Relaxed structures: SrCuO2

The amount of Rb in SrCuO2 was varied, by putting it in place of one Sr atom in cells of 32 and 16 atoms. In each cell the atoms and the lattice relaxed.

SrCuO2 (Cmcm), relaxed in HSEsol:
{"group": "Cmcm", "cell": {"a": 3.552, "b": 15.945, "c": 3.905}, "sites": [["Cu", "4c", 0, 0.4389, 0.75], ["O", "4c", 0, 0.3216, 0.75], ["O", "4c", 0, 0.4441, 0.25], ["Sr", "4c", 0, 0.1678, 0.75]]}

Rb substituting for Sr in SrCuO2 (Cmcm), 12.5% Rb, relaxed in r2SCAN:
32
Lattice="0 0 7.798 7.3238 -0.0009 3.899 1.83 8.1201 3.899" pbc="T T T"
O 1.847 0.904 2.924
O 1.709 2.901 4.775
O 5.605 2.888 4.763
Cu 1.755 1.027 4.874
Cu 5.567 1.007 4.867
Sr 1.838 5.363 4.884
Sr 5.487 5.378 4.873
O 3.649 7.256 4.887
O 1.63 0.83 6.823
O 5.693 0.835 6.823
Rb 3.665 2.675 6.823
Sr 7.294 2.752 6.823
O 7.297 5.24 6.823
O 3.665 5.34 6.823
Cu 7.316 7.107 6.823
Cu 3.666 7.167 6.823
Cu 1.755 1.027 8.773
Cu 5.567 1.007 8.779
Sr 1.838 5.363 8.762
Sr 5.487 5.378 8.773
O 7.341 7.23 8.772
O 3.649 7.256 8.759
O 1.709 2.901 8.871
O 5.605 2.888 8.883
O 5.475 0.857 10.722
Sr 3.669 2.701 10.722
Sr 7.345 2.745 10.722
O 3.669 5.21 10.722
O 7.338 5.238 10.722
Cu 3.601 7.096 10.722
Cu 7.389 7.107 10.722
O 7.341 7.23 12.673

Rb substituting for Sr in SrCuO2 (Cmcm), 12.5% Rb, relaxed in PBEsol:
32
Lattice="0 0 7.7679 7.2838 -0.0007 3.884 1.8202 8.0638 3.884" pbc="T T T"
O 1.834 0.903 2.913
O 5.574 2.882 4.743
Cu 5.541 1.008 4.85
O 1.7 2.893 4.755
Cu 1.742 1.026 4.856
Sr 1.828 5.325 4.866
Sr 5.457 5.341 4.855
O 3.628 7.203 4.865
O 1.62 0.821 6.797
O 5.662 0.83 6.797
Rb 3.644 2.655 6.797
Sr 7.256 2.735 6.797
O 7.256 5.193 6.797
O 3.645 5.289 6.797
Cu 3.644 7.112 6.797
Cu 7.278 7.053 6.797
Cu 1.742 1.026 8.738
Cu 5.541 1.008 8.744
Sr 1.828 5.325 8.728
Sr 5.457 5.341 8.739
O 3.628 7.203 8.729
O 7.302 7.18 8.737
O 1.7 2.893 8.839
O 5.574 2.882 8.851
O 5.449 0.855 10.681
Sr 3.649 2.684 10.681
Sr 7.304 2.727 10.681
O 3.65 5.159 10.681
O 7.299 5.189 10.681
Cu 3.578 7.035 10.681
Cu 7.352 7.05 10.681
O 7.302 7.18 12.624

Rb substituting for Sr in SrCuO2 (Cmcm), 12.5% Rb, relaxed in r2SCAN+D3(BJ)-ATM:
32
Lattice="0 0 7.7787 7.2678 0.0014 3.8893 1.8184 8.1104 3.8893" pbc="T T T"
O 1.833 0.903 2.917
O 1.701 2.899 4.763
O 5.563 2.889 4.752
Cu 1.743 1.026 4.862
Cu 5.526 1.008 4.855
Sr 1.826 5.355 4.871
Sr 5.446 5.371 4.861
O 3.621 7.246 4.874
O 1.621 0.829 6.806
O 5.649 0.835 6.806
Rb 3.638 2.677 6.806
Sr 7.236 2.753 6.806
O 7.243 5.235 6.806
O 3.637 5.332 6.806
Cu 7.262 7.101 6.806
Cu 3.639 7.158 6.806
Sr 1.826 5.355 8.741
O 3.621 7.246 8.739
O 7.286 7.224 8.75
Cu 1.743 1.026 8.751
Cu 5.526 1.008 8.757
Sr 5.446 5.371 8.752
O 1.701 2.899 8.85
O 5.563 2.889 8.861
O 5.434 0.859 10.696
Sr 3.641 2.701 10.696
Sr 7.294 2.747 10.696
O 3.641 5.204 10.696
O 7.281 5.232 10.696
Cu 3.575 7.087 10.696
Cu 7.333 7.099 10.696
O 7.286 7.224 12.641

Rb substituting for Sr in SrCuO2 (Cmcm), 12.5% Rb, relaxed in HSEsol:
32
Lattice="0 0 7.7421 7.2287 0.0034 3.8711 1.811 8.036 3.8711" pbc="T T T"
O 1.826 0.899 2.903
O 1.689 2.869 4.74
O 5.537 2.859 4.726
Cu 1.735 1.015 4.841
Cu 5.498 0.998 4.832
Sr 1.816 5.302 4.845
Sr 5.419 5.318 4.833
O 3.602 7.18 4.889
O 1.612 0.823 6.774
O 5.622 0.835 6.774
Rb 3.619 2.658 6.774
Sr 7.2 2.733 6.774
O 7.201 5.192 6.774
O 3.62 5.294 6.774
Cu 7.221 7.037 6.774
Cu 3.623 7.099 6.774
Cu 1.735 1.015 8.708
Cu 5.498 0.998 8.717
Sr 1.816 5.302 8.704
Sr 5.419 5.318 8.716
O 3.602 7.18 8.659
O 7.249 7.158 8.709
O 1.689 2.869 8.809
O 5.537 2.859 8.822
O 5.402 0.854 10.645
Sr 3.624 2.682 10.645
Sr 7.255 2.724 10.645
O 3.622 5.15 10.645
O 7.245 5.194 10.645
Cu 3.554 7.016 10.645
Cu 7.297 7.042 10.645
O 7.249 7.158 12.582

Rb substituting for Sr in SrCuO2 (Cmcm), 12.5% Rb, relaxed in HSE06:
32
Lattice="0 0 7.8419 7.3415 -0.0018 3.9209 1.8333 8.1032 3.9209" pbc="T T T"
O 1.856 0.91 2.941
O 1.706 2.894 4.802
O 5.62 2.876 4.785
Cu 1.763 1.021 4.904
Cu 5.576 1 4.893
Sr 1.844 5.349 4.906
Sr 5.499 5.36 4.892
O 3.665 7.24 4.977
O 1.628 0.83 6.862
O 5.708 0.84 6.862
Rb 3.671 2.676 6.862
Sr 7.317 2.748 6.862
O 7.307 5.231 6.862
O 3.674 5.346 6.862
Cu 7.328 7.091 6.862
Cu 3.679 7.164 6.862
O 3.665 7.24 8.746
Cu 1.763 1.021 8.819
Cu 5.576 1 8.831
Sr 1.844 5.349 8.818
Sr 5.499 5.36 8.831
O 7.357 7.211 8.823
O 1.706 2.894 8.921
O 5.62 2.876 8.938
O 5.481 0.855 10.783
Sr 3.679 2.702 10.783
Sr 7.362 2.738 10.783
O 3.677 5.183 10.783
O 7.358 5.237 10.783
Cu 3.605 7.071 10.783
Cu 7.406 7.1 10.783
O 7.357 7.211 12.742

Rb substituting for Sr in SrCuO2 (Cmcm), 25% Rb, relaxed in r2SCAN:
16
Lattice="-3.7558 0.0042 -3.8723 3.7558 -0.0042 -3.8723 -1.8688 -8.1301 0" pbc="T T T"
Sr 0.004 -2.795 -6.794
O -3.57 -7.308 -4.84
O -0.194 -7.259 -4.84
Sr -1.88 -5.4 -4.84
O -1.867 -2.899 -4.84
O 1.909 -2.77 -4.84
Cu -1.811 -1.03 -4.84
Cu 1.818 -0.961 -4.84
Cu -3.752 -7.091 -2.912
Cu 0.004 -7.095 -2.897
O -3.738 -5.234 -2.923
O 0.018 -5.238 -2.885
Sr 0.004 -2.795 -2.887
O -1.886 -0.858 -2.894
O 1.87 -0.862 -2.914
Rb -1.878 -5.446 -0.968

Rb substituting for Sr in SrCuO2 (Cmcm), 25% Rb, relaxed in PBEsol:
16
Lattice="-3.7357 0.0056 -3.8565 3.7357 -0.0056 -3.8565 -1.8557 -8.0797 0" pbc="T T T"
Sr 0.006 -2.778 -6.768
O -3.553 -7.265 -4.821
O -0.195 -7.214 -4.821
Sr -1.871 -5.366 -4.821
O -1.853 -2.897 -4.821
O 1.91 -2.768 -4.821
Cu -1.797 -1.035 -4.821
Cu 1.808 -0.963 -4.821
Cu -3.731 -7.037 -2.9
Cu 0.005 -7.042 -2.885
O -3.714 -5.185 -2.913
O 0.021 -5.191 -2.871
Sr 0.006 -2.778 -2.873
O -1.877 -0.85 -2.885
O 1.858 -0.856 -2.9
Rb -1.867 -5.412 -0.964

Rb substituting for Sr in SrCuO2 (Cmcm), 25% Rb, relaxed in r2SCAN+D3(BJ)-ATM:
16
Lattice="-3.726 0.0039 -3.8641 3.726 -0.0039 -3.8641 -1.8548 -8.1207 0" pbc="T T T"
Sr 0.004 -2.792 -6.779
O -3.542 -7.299 -4.83
O -0.191 -7.252 -4.83
Sr -1.864 -5.391 -4.83
O -1.854 -2.896 -4.83
O 1.89 -2.769 -4.83
Cu -1.797 -1.028 -4.83
Cu 1.803 -0.961 -4.83
Cu -3.723 -7.083 -2.905
Cu 0.003 -7.087 -2.891
O -3.71 -5.227 -2.915
O 0.016 -5.231 -2.881
Sr 0.004 -2.792 -2.881
O -1.87 -0.858 -2.889
O 1.856 -0.862 -2.907
Rb -1.863 -5.437 -0.966

Rb substituting for Sr in SrCuO2 (Cmcm), 25% Rb, relaxed in HSEsol:
16
Lattice="-3.7054 0.0026 -3.8447 3.7054 -0.0026 -3.8447 -1.8471 -8.0506 0" pbc="T T T"
Sr 0.002 -2.777 -6.746
O -3.529 -7.236 -4.806
O -0.185 -7.177 -4.806
Sr -1.861 -5.345 -4.806
O -1.843 -2.879 -4.806
O 1.877 -2.728 -4.806
Cu -1.788 -1.027 -4.806
Cu 1.792 -0.938 -4.806
Cu -3.703 -7.028 -2.893
Cu 0.002 -7.031 -2.874
O -3.685 -5.19 -2.909
O 0.02 -5.193 -2.858
Sr 0.002 -2.777 -2.866
O -1.864 -0.851 -2.85
O 1.841 -0.854 -2.917
Rb -1.855 -5.377 -0.961

Rb substituting for Sr in SrCuO2 (Cmcm), 25% Rb, relaxed in HSE06:
16
Lattice="-3.7659 0.0042 -3.8885 3.7659 -0.0042 -3.8885 -1.8738 -8.1264 0" pbc="T T T"
Sr 0.002 -2.806 -6.826
O -3.588 -7.31 -4.861
O -0.194 -7.245 -4.861
Sr -1.896 -5.4 -4.861
O -1.866 -2.912 -4.861
O 1.925 -2.746 -4.861
Cu -1.816 -1.043 -4.861
Cu 1.823 -0.943 -4.861
O 1.87 -0.857 -2.957
Cu -3.764 -7.09 -2.927
Cu 0.002 -7.094 -2.905
O -3.738 -5.236 -2.949
O 0.028 -5.241 -2.884
Sr 0.002 -2.806 -2.895
O -1.896 -0.853 -2.876
Rb -1.886 -5.428 -0.972
